Tetragonal Ba2CoZnS4 from first principles

This crystal was modelled from Pb2CuHgO4 (P4/mmm; itself made from HgBa2CuO4 by substitution) by replacing Cu by Co, then replacing Hg by Zn, then replacing O by S, then replacing Pb by Ba.

How was it computed?
Structure relaxed by PBEsol in our DFT code. Also run on that structure: r2SCAN (our DFT code). Relaxed separately: the machine-learned potential PET-OMat-S.

Computing times, on virtual CPUs of a shared Intel Xeon (Granite Rapids) server
Method | k-points | One run
PBEsol (our DFT code) | 9×9×4 | 2.6 min on 1 CPU
r2SCAN (our DFT code) | 9×9×4 | 2.5 min on 2 CPUs
PET-OMat-S | n/a | under 1 s on 1 CPU
One run is the wall time to compute the 8-atom cell from scratch, at fixed geometry with those k-points, plus any analysis of its bands, orbitals and charges, which differs between methods.

The density of states is a broadened average over interpolated bands, and can be 20% or more from the value at the Fermi level itself. The formation energy's elemental references include the S8 molecule. The spins were started parallel, and another order may lie lower.

What does the calculation predict?
Property | PBEsol | PET-OMat-S | r2SCAN
Formation energy (eV/atom) | −1.165 | −1.126 | n/a
Spin moment per atom (μB) | 0.20 | n/a | 0.25
Volume per atom (Å³) | 26.28 | 28.32 | n/a
Bulk modulus (GPa) | n/a | 34 | n/a
Density of states at E_F (states/eV per atom) | 0.45 | n/a | 0.31

It has no band gap in PBEsol, and the states at the Fermi level are mainly Co d. With 12×12×5 k-points in place of 9×9×4, PBEsol gives a spin moment per atom of 0.23 μB. Local-orbital PBEsol in the program CP2K has no result, as it didn't converge within the allowed steps.

What is known of its stability?
At 0 K, PET-OMat-S finds no imaginary vibration in a supercell of 32 atoms.

Where are the atoms?
The crystal is tetragonal (P4/mmm). Its primitive cell in extended XYZ format, in Å:
8
Lattice="4.4172 0 0 0 4.4172 0 0 0 10.774" pbc="T T T"
S 0 0 8.65
S 0 0 2.124
S 0 2.209 5.387
S 2.209 0 5.387
Co 0 0 5.387
Zn 0 0 0
Ba 2.209 2.209 7.588
Ba 2.209 2.209 3.186